Relaxed structures: W2SSe2Te

Biaxial strain was applied to W2SSe2Te in the (0001) plane. Positive strain is tensile. The atoms and the rest of the lattice relaxed, so that the only stress is the imposed one.

W2SSe2Te (P3m1), relaxed in HSE06+D3 (VASP):
{"group": "P3m1", "cell": {"a": 3.286, "c": 13.263}, "sites": [["S", "1a", 0, 0, 0.3731], ["Se", "1a", 0, 0, 0.1346], ["Se", "1c", "2/3", "1/3", 0.6137], ["Te", "1c", "2/3", "1/3", 0.8806], ["W", "1a", 0, 0, 0.7378], ["W", "1c", "2/3", "1/3", 0.2602]]}

W2SSe2Te (P3m1), relaxed in optB86b-vdW (VASP):
{"group": "P3m1", "cell": {"a": 3.319, "c": 13.217}, "sites": [["S", "1a", 0, 0, 0.3758], ["Se", "1a", 0, 0, 0.1335], ["Se", "1c", "2/3", "1/3", 0.6106], ["Te", "1c", "2/3", "1/3", 0.882], ["W", "1a", 0, 0, 0.7368], ["W", "1c", "2/3", "1/3", 0.2613]]}

W2SSe2Te (P3m1), -0.8% biaxial strain in the (0001) plane, relaxed in HSE06+D3 (VASP):
{"group": "P3m1", "cell": {"a": 3.259, "c": 13.301}, "sites": [["S", "1a", 0, 0, 0.3734], ["Se", "1a", 0, 0, 0.1342], ["Se", "1c", "2/3", "1/3", 0.6134], ["Te", "1c", "2/3", "1/3", 0.8811], ["W", "1a", 0, 0, 0.7378], ["W", "1c", "2/3", "1/3", 0.2601]]}

W2SSe2Te (P3m1), -0.8% biaxial strain in the (0001) plane, relaxed in rev-vdW-DF2 (Quantum ESPRESSO):
{"group": "P3m1", "cell": {"a": 3.299, "c": 13.263}, "sites": [["S", "1a", 0, 0, 0.3762], ["Se", "1a", 0, 0, 0.1335], ["Se", "1c", "2/3", "1/3", 0.61], ["Te", "1c", "2/3", "1/3", 0.8827], ["W", "1a", 0, 0, 0.7362], ["W", "1c", "2/3", "1/3", 0.2614]]}

W2SSe2Te (P3m1), -0.8% biaxial strain in the (0001) plane, relaxed in r2SCAN+D3(BJ) (VASP):
{"group": "P3m1", "cell": {"a": 3.293, "c": 13.241}, "sites": [["S", "1a", 0, 0, 0.3755], ["Se", "1a", 0, 0, 0.1348], ["Se", "1c", "2/3", "1/3", 0.6112], ["Te", "1c", "2/3", "1/3", 0.8806], ["W", "1a", 0, 0, 0.7363], ["W", "1c", "2/3", "1/3", 0.2616]]}

W2SSe2Te (P3m1), +0.8% biaxial strain in the (0001) plane, relaxed in HSE06+D3 (VASP):
{"group": "P3m1", "cell": {"a": 3.312, "c": 13.225}, "sites": [["S", "1a", 0, 0, 0.3728], ["Se", "1a", 0, 0, 0.1349], ["Se", "1c", "2/3", "1/3", 0.6141], ["Te", "1c", "2/3", "1/3", 0.8802], ["W", "1a", 0, 0, 0.7378], ["W", "1c", "2/3", "1/3", 0.2602]]}

W2SSe2Te (P3m1), +0.8% biaxial strain in the (0001) plane, relaxed in rev-vdW-DF2 (Quantum ESPRESSO):
{"group": "P3m1", "cell": {"a": 3.352, "c": 13.168}, "sites": [["S", "1a", 0, 0, 0.3757], ["Se", "1a", 0, 0, 0.1341], ["Se", "1c", "2/3", "1/3", 0.6107], ["Te", "1c", "2/3", "1/3", 0.8819], ["W", "1a", 0, 0, 0.7362], ["W", "1c", "2/3", "1/3", 0.2615]]}

W2SSe2Te (P3m1), +0.8% biaxial strain in the (0001) plane, relaxed in r2SCAN+D3(BJ) (VASP):
{"group": "P3m1", "cell": {"a": 3.346, "c": 13.153}, "sites": [["S", "1a", 0, 0, 0.375], ["Se", "1a", 0, 0, 0.1354], ["Se", "1c", "2/3", "1/3", 0.6119], ["Te", "1c", "2/3", "1/3", 0.8798], ["W", "1a", 0, 0, 0.7363], ["W", "1c", "2/3", "1/3", 0.2616]]}

W2SSe2Te (P3m1), +1.6% biaxial strain in the (0001) plane, relaxed in HSE06+D3 (VASP):
{"group": "P3m1", "cell": {"a": 3.338, "c": 13.188}, "sites": [["S", "1a", 0, 0, 0.3727], ["Se", "1a", 0, 0, 0.1355], ["Se", "1c", "2/3", "1/3", 0.6143], ["Te", "1c", "2/3", "1/3", 0.8795], ["W", "1a", 0, 0, 0.7375], ["W", "1c", "2/3", "1/3", 0.2605]]}

W2SSe2Te (P3m1), +1.6% biaxial strain in the (0001) plane, relaxed in rev-vdW-DF2 (Quantum ESPRESSO):
{"group": "P3m1", "cell": {"a": 3.379, "c": 13.119}, "sites": [["S", "1a", 0, 0, 0.3755], ["Se", "1a", 0, 0, 0.1343], ["Se", "1c", "2/3", "1/3", 0.611], ["Te", "1c", "2/3", "1/3", 0.8815], ["W", "1a", 0, 0, 0.7362], ["W", "1c", "2/3", "1/3", 0.2615]]}

W2SSe2Te (P3m1), +1.6% biaxial strain in the (0001) plane, relaxed in r2SCAN+D3(BJ) (VASP):
{"group": "P3m1", "cell": {"a": 3.372, "c": 13.112}, "sites": [["S", "1a", 0, 0, 0.3747], ["Se", "1a", 0, 0, 0.1356], ["Se", "1c", "2/3", "1/3", 0.6122], ["Te", "1c", "2/3", "1/3", 0.8794], ["W", "1a", 0, 0, 0.7363], ["W", "1c", "2/3", "1/3", 0.2616]]}

W2SSe2Te (P3m1), +1.6% biaxial strain in the (0001) plane, relaxed in optB86b-vdW (VASP):
{"group": "P3m1", "cell": {"a": 3.372, "c": 13.12}, "sites": [["S", "1a", 0, 0, 0.3755], ["Se", "1a", 0, 0, 0.1342], ["Se", "1c", "2/3", "1/3", 0.6111], ["Te", "1c", "2/3", "1/3", 0.8811], ["W", "1a", 0, 0, 0.7366], ["W", "1c", "2/3", "1/3", 0.2615]]}

W2SSe2Te (P3m1), +1.6% biaxial strain in the (0001) plane, other dimensions held, relaxed in HSE06+D3 (VASP):
{"group": "P3m1", "cell": {"a": 3.338, "c": 13.26}, "sites": [["S", "1a", 0, 0, 0.3718], ["Se", "1a", 0, 0, 0.1357], ["Se", "1c", "2/3", "1/3", 0.6153], ["Te", "1c", "2/3", "1/3", 0.8792], ["W", "1a", 0, 0, 0.7379], ["W", "1c", "2/3", "1/3", 0.2601]]}

W2SSe2Te (P3m1), +1.6% biaxial strain in the (0001) plane, other dimensions held, relaxed in rev-vdW-DF2 (Quantum ESPRESSO):
{"group": "P3m1", "cell": {"a": 3.379, "c": 13.225}, "sites": [["S", "1a", 0, 0, 0.3745], ["Se", "1a", 0, 0, 0.1351], ["Se", "1c", "2/3", "1/3", 0.6121], ["Te", "1c", "2/3", "1/3", 0.8806], ["W", "1a", 0, 0, 0.7364], ["W", "1c", "2/3", "1/3", 0.2614]]}

W2SSe2Te (P3m1), +1.6% biaxial strain in the (0001) plane, other dimensions held, relaxed in r2SCAN+D3(BJ) (VASP):
{"group": "P3m1", "cell": {"a": 3.372, "c": 13.197}, "sites": [["S", "1a", 0, 0, 0.374], ["Se", "1a", 0, 0, 0.1363], ["Se", "1c", "2/3", "1/3", 0.6131], ["Te", "1c", "2/3", "1/3", 0.8787], ["W", "1a", 0, 0, 0.7364], ["W", "1c", "2/3", "1/3", 0.2615]]}
